Computed properties of K4H4TeSSe2 (Cm)

This crystal was built from Cs2H2SSe (P1) by replacing 50% of the S by Te in an ordered pattern, then replacing Cs by K.

The geometry is from r2SCAN (our DFT code, 500 eV cutoff) under symmetry constraints. Values from the hybrid HSE06 (VASP) and PBEsol (our DFT code) follow a separate relaxation.

Computing times, on virtual CPUs of a shared AMD EPYC server
Method | k-points | One run
r2SCAN (our DFT code) | 4×4×3 | 63 s on 1 CPU
PBEsol (our DFT code) | 4×4×3 | 40 s on 1 CPU
r2SCAN+D3(BJ)-ATM+SOC (our DFT code) | 4×4×3 | 97 s on 2 CPUs
HSE12s (our DFT code) | 3×3×2 | 1.9 min on 1 CPU
HSE06 (VASP) | 3×3×2 | not given
One run is the wall time to compute the 12-atom cell from scratch, at fixed geometry with those k-points, plus any analysis of its bands, orbitals and charges, which differs between methods. Semilocal runs correct the energies, forces and stresses of HSE12s (our DFT code) and HSE06 (VASP) for a coarse k-mesh, and a single run's time leaves them out.

Spin-orbit coupling is left out of the properties listed below, though the crystal holds Te. The formation energy's elemental references include the S8 molecule. The HSE06 k-mesh is coarse, which can put its gap about 0.05 eV off.

{"space_group": "Cm (No. 8)", "abc_angstrom": [9.002, 10.517, 7.484], "angles": [90, 115.72, 90], "sites": [["H", "4b", 0.0928, 0.2549, 0.3764], ["H", "2a", 0.4578, 0, 0.1781], ["H", "2a", 0.9221, 0, 0.1113], ["Te", "2a", 0.5256, 0, 0.003], ["S", "2a", 0.0165, 0, 0.0124], ["Se", "4b", 0.0123, 0.2546, 0.5104], ["K", "4b", 0.2599, 0.2391, 0.0054], ["K", "2a", 0.7846, 0, 0.5433], ["K", "2a", 0.2524, 0, 0.4843]]}

Band gap (eV): r2SCAN gives 3.31, HSE06 gives 3.73, PBEsol gives 2.65
Formation energy (eV/atom): r2SCAN gives −0.794, HSE06 gives −0.739, PBEsol gives −0.661
Volume per atom (Å³): r2SCAN gives 26.60, HSE06 gives 27.32, PBEsol gives 25.48
Mean static permittivity: r2SCAN gives 6.3, PBEsol gives 7.0

In r2SCAN the gap is direct; the valence edge is mainly Se p and Te p. Local-orbital LDA in the program SIESTA has no result, as its relaxation didn't settle in 14 steps.

At 0 K, r2SCAN finds no imaginary vibration at the zone centre.